V3PtB3 (Cmcm)

The starting structure is that of W3NiB3 (Cmcm), with W replaced by V, and Ni replaced by Pt.

Method
VASP relaxed the atoms and the lattice in PBE, with PBE PAW potentials (B, V_pv, Pt), a 520 eV cutoff, Gaussian smearing of 0.1 eV and 9×9×3 k-points along the computed cell's own vectors. The spins are collinear and spin–orbit coupling is left out, so no moment has an orbital part. An atom's moment is the part within a sphere round it, so the atoms' moments needn't add up to the cell's.

Computing times, on virtual CPUs of a shared Intel Xeon server
Method | k-points | Work | Runs | Total CPU time
PBE (VASP) | 9×9×3 | 1 cell of 14 atoms, relaxed | 5 | 2.9 h
A total includes any relaxation, mostly from another method's geometry, and further runs for band edges, spin states, other properties or references, whose cells and meshes can differ.

The PBE formation energy is against the pure elements, each relaxed by the same method, and has no fitted corrections. In a test on known compounds, such values lay typically 0.05 eV per atom from measured enthalpies, and over 0.18 in one case of ten. It doesn't show whether the crystal is stable against other compounds.

Results
Net spin moment of the 14-atom cell: PBE gives 0.00 μB
Formation energy: PBE gives −0.624 eV/atom
Volume: PBE gives 10.27 Å³ per atom

In PBE the state given has no atom with a moment of 0.1 μB or more, and no gap or one of under 0.1 eV. Its spins started with sizes of 2.5 μB on V. The crystal was first relaxed from a start with parallel spins, and two other patterns of signs were then tried at that geometry. Both ended with much the same moments as the first. An order that wasn't tried may lie lower. The relaxation kept the symmetry of the atoms and their starting spins. Any distortions of under 0.02 Å were then averaged out.

Structure
The crystal is orthorhombic (Cmcm). Its 14-atom cell in fractional coordinates:
a, b, c = 4.424, 4.424, 11.008 Å; α, β, γ = 90°, 90°, 138.12°
B 0.093 0.907 0.8825
B 0.907 0.093 0.1175
B 0.093 0.907 0.6175
B 0.907 0.093 0.3825
B 0.2108 0.7892 0.75
B 0.7892 0.2108 0.25
V 0.7886 0.2114 0.8806
V 0.2114 0.7886 0.1194
V 0.7886 0.2114 0.6194
V 0.2114 0.7886 0.3806
V 0.4968 0.5032 0.75
V 0.5032 0.4968 0.25
Pt 0.5 0.5 0
Pt 0.5 0.5 0.5

Spin moments in μB, in the same order of atoms:
PBE: 0.00 0.00 0.00 0.00 0.00 0.00 0.00 0.00 0.00 0.00 0.00 0.00 0.00 0.00